Relaxed structures: Au12Cu3Zn

The amount of In in Au12Cu3Zn was varied, by putting it in place of one Au atom (site 3 of 5) in cells of 32 and 16 atoms. In each cell the atoms and the lattice relaxed.

Au12Cu3Zn (P4/mmm), relaxed in r2SCAN+SOC:
{"group": "P4/mmm", "cell": {"a": 3.994, "c": 16.166}, "sites": [["Au", "1c", 0.5, 0.5, 0], ["Au", "1d", 0.5, 0.5, 0.5], ["Au", "2h", 0.5, 0.5, 0.2484], ["Au", "4i", 0, 0.5, 0.124], ["Au", "4i", 0, 0.5, 0.3729], ["Cu", "1a", 0, 0, 0], ["Cu", "2g", 0, 0, 0.2472], ["Zn", "1b", 0, 0, 0.5]]}

Au12Cu3Zn (P4/mmm), relaxed in HSE06:
{"group": "P4/mmm", "cell": {"a": 4.015, "c": 16.285}, "sites": [["Au", "1c", 0.5, 0.5, 0], ["Au", "1d", 0.5, 0.5, 0.5], ["Au", "2h", 0.5, 0.5, 0.2483], ["Au", "4i", 0, 0.5, 0.1239], ["Au", "4i", 0, 0.5, 0.3729], ["Cu", "1a", 0, 0, 0], ["Cu", "2g", 0, 0, 0.2474], ["Zn", "1b", 0, 0, 0.5]]}

In substituting for Au (site 3 of 5) in Au12Cu3Zn (P4/mmm), 4.17% In, relaxed in r2SCAN:
{"group": "I4mm", "cell": {"a": 5.718, "c": 32.028}, "sites": [["Au", "2a", 0, 0, 0.0007], ["Au", "2a", 0, 0, 0.1242], ["Au", "2a", 0, 0, 0.2491], ["Au", "2a", 0, 0, 0.3759], ["Au", "2a", 0, 0, 0.5009], ["Au", "2a", 0, 0, 0.6242], ["Au", "2a", 0, 0, 0.7492], ["Au", "8c", 0.2493, 0.2493, 0.3131], ["Au", "8c", 0.2496, 0.2496, 0.4385], ["Au", "8c", 0.2499, 0.2499, 0.0624], ["Au", "8c", 0.25, 0.25, 0.686], ["Cu", "4b", 0, 0.5, 0.0005], ["Cu", "4b", 0, 0.5, 0.1235], ["Cu", "4b", 0, 0.5, 0.3766], ["In", "2a", 0, 0, 0.8759], ["Zn", "4b", 0, 0.5, 0.2493]]}

In substituting for Au (site 3 of 5) in Au12Cu3Zn (P4/mmm), 4.17% In, relaxed in PBEsol:
{"group": "I4mm", "cell": {"a": 5.662, "c": 31.838}, "sites": [["Au", "2a", 0, 0, 0.0007], ["Au", "2a", 0, 0, 0.1242], ["Au", "2a", 0, 0, 0.2489], ["Au", "2a", 0, 0, 0.3759], ["Au", "2a", 0, 0, 0.501], ["Au", "2a", 0, 0, 0.6242], ["Au", "2a", 0, 0, 0.7492], ["Au", "8c", 0.2492, 0.2492, 0.313], ["Au", "8c", 0.2494, 0.2494, 0.4387], ["Au", "8c", 0.2499, 0.2499, 0.0625], ["Au", "8c", 0.2499, 0.2499, 0.6859], ["Cu", "4b", 0, 0.5, 0.0005], ["Cu", "4b", 0, 0.5, 0.1235], ["Cu", "4b", 0, 0.5, 0.3766], ["In", "2a", 0, 0, 0.8759], ["Zn", "4b", 0, 0.5, 0.2493]]}

In substituting for Au (site 3 of 5) in Au12Cu3Zn (P4/mmm), 4.17% In, relaxed in r2SCAN+SOC:
{"group": "I4mm", "cell": {"a": 5.698, "c": 31.99}, "sites": [["Au", "2a", 0, 0, 0.0007], ["Au", "2a", 0, 0, 0.1242], ["Au", "2a", 0, 0, 0.2489], ["Au", "2a", 0, 0, 0.3759], ["Au", "2a", 0, 0, 0.501], ["Au", "2a", 0, 0, 0.6242], ["Au", "2a", 0, 0, 0.7491], ["Au", "8c", 0.2492, 0.2492, 0.313], ["Au", "8c", 0.2494, 0.2494, 0.4386], ["Au", "8c", 0.2499, 0.2499, 0.0625], ["Au", "8c", 0.25, 0.25, 0.686], ["Cu", "4b", 0, 0.5, 0.0004], ["Cu", "4b", 0, 0.5, 0.1235], ["Cu", "4b", 0, 0.5, 0.3765], ["In", "2a", 0, 0, 0.8758], ["Zn", "4b", 0, 0.5, 0.2494]]}

In substituting for Au (site 3 of 5) in Au12Cu3Zn (P4/mmm), 8.33% In, relaxed in r2SCAN:
16
Lattice="4.049 0 0 0 4.049 0 0 0 16.058" pbc="T T T"
Au 2.025 0 1.972
Au 0 2.025 1.972
Cu 0 0 3.98
In 2.025 2.025 3.99
Au 2.025 0 6.008
Au 0 2.025 6.008
Zn 0 0 8.03
Au 2.025 2.025 8.077
Au 2.025 0 10.087
Au 0 2.025 10.087
Cu 0 0 12.101
Au 2.025 2.025 12.066
Au 2.025 0 14.044
Au 0 2.025 14.044
Cu 0 0 16.048
Au 2.025 2.025 16.01

In substituting for Au (site 3 of 5) in Au12Cu3Zn (P4/mmm), 8.33% In, relaxed in PBEsol:
16
Lattice="4.0064 0 0 0 4.0064 0 0 0 15.9911" pbc="T T T"
Au 2.003 0 1.951
Au 0 2.003 1.951
Cu 0 0 3.96
In 2.003 2.003 3.97
Au 2.003 0 5.991
Au 0 2.003 5.991
Zn 0 0 8.008
Au 2.003 2.003 8.05
Au 2.003 0 10.052
Au 0 2.003 10.052
Au 2.003 2.003 12.018
Cu 0 0 12.051
Au 2.003 0 13.983
Au 0 2.003 13.983
Au 2.003 2.003 15.936
Cu 0 0 15.972

In substituting for Au (site 3 of 5) in Au12Cu3Zn (P4/mmm), 8.33% In, relaxed in r2SCAN+SOC:
16
Lattice="4.0345 0 0 0 4.0345 0 0 0 16.0379" pbc="T T T"
Au 2.017 0 1.964
Au 0 2.017 1.964
Cu 0 0 3.975
In 2.017 2.017 3.984
Au 2.017 0 6.005
Au 0 2.017 6.005
Zn 0 0 8.022
Au 2.017 2.017 8.072
Au 2.017 0 10.076
Au 0 2.017 10.076
Cu 0 0 12.085
Au 2.017 2.017 12.051
Au 2.017 0 14.024
Au 0 2.017 14.024
Cu 0 0 16.026
Au 2.017 2.017 15.986

In substituting for Au (site 3 of 5) in Au12Cu3Zn (P4/mmm), 8.33% In, relaxed in HSE06:
16
Lattice="4.0558 0 0 0 4.0558 0 0 0 16.1499" pbc="T T T"
Au 2.028 0 1.979
Au 0 2.028 1.979
Cu 0 0 4.008
In 2.028 2.028 4.011
Au 2.028 0 6.048
Au 0 2.028 6.048
Zn 0 0 8.081
Au 2.028 2.028 8.126
Au 2.028 0 10.145
Au 0 2.028 10.145
Au 2.028 2.028 12.135
Cu 0 0 12.168
Au 2.028 0 14.123
Au 0 2.028 14.123
Cu 0 0 16.135
Au 2.028 2.028 16.098
